Cubic Ba2HfTaO6 from first principles

Ba2HfTaO6 was derived from Ba2TiTaO6 (Fm-3m) by replacing Ti by Hf.

Method
r2SCAN: meta-GGA DFT (our DFT code), gave the structure
HSE06: hybrid DFT (our DFT code), relaxed for itself

Computing times, on virtual CPUs of a shared AMD EPYC server
Method | k-points | One run
r2SCAN (our DFT code) | 7×7×7 | 26 s on 1 CPU
r2SCAN+rVV10 (VASP) | 7×7×7 | not given
rMS-RPBEl (VASP) | 7×7×7 | not given
HSE06 (our DFT code) | 7×7×7 | 35 s on 6 CPUs
One run is the wall time to compute the 10-atom cell from scratch, at fixed geometry with those k-points, plus any analysis of its bands, orbitals and charges, which differs between methods.

The resistivity is only the part that phonons cause in a perfect, ordered crystal, by the Boltzmann equation with harmonic phonons and no thermal expansion. In tests, half of 74 compounds measured 1.1 to 2 times r2SCAN's value, or 1.2 to 2.1 times PBEsol's, in part from their defects. A quarter measured more, carbides often several times as much, and a few about a third less than was computed. Oxides are less sure: in IrO₂, both functionals give only about a quarter of a clean crystal's value. Spin-orbit coupling is left out, and can matter with Hf or Ta: in tests with Ta, W, Re, Ir and Pt, leaving it out put the resistivity 4 to 36% low. HSE06 tends to make a metal's bands too wide and its moments too large, so a GGA is often nearer to measurement.

Structure
The crystal is cubic (Fm-3m). Its primitive cell in fractional coordinates:
a, b, c = 5.845, 5.845, 5.845 Å; α, β, γ = 60°, 60°, 60°
O 0.7457 0.2543 0.2543
O 0.2543 0.7457 0.7457
O 0.2543 0.7457 0.2543
O 0.7457 0.2543 0.7457
O 0.2543 0.2543 0.7457
O 0.7457 0.7457 0.2543
Hf 0 0 0
Ba 0.25 0.25 0.25
Ba 0.75 0.75 0.75
Ta 0.5 0.5 0.5

Properties
Property | Method and value
Formation energy (eV/atom) | r2SCAN gives −3.383, HSE06 gives −3.171
Volume per atom (Å³) | r2SCAN gives 14.12, HSE06 gives 14.06
Resistivity from phonons at 300 K (mean over directions), in μΩ cm | r2SCAN gives 16.9

It has no band gap in r2SCAN, and the states at the Fermi level are mainly Ta d and Hf d. It has none in HSE06 either.

Stability
At 0 K, r2SCAN finds no imaginary vibration in a supercell of 80 atoms.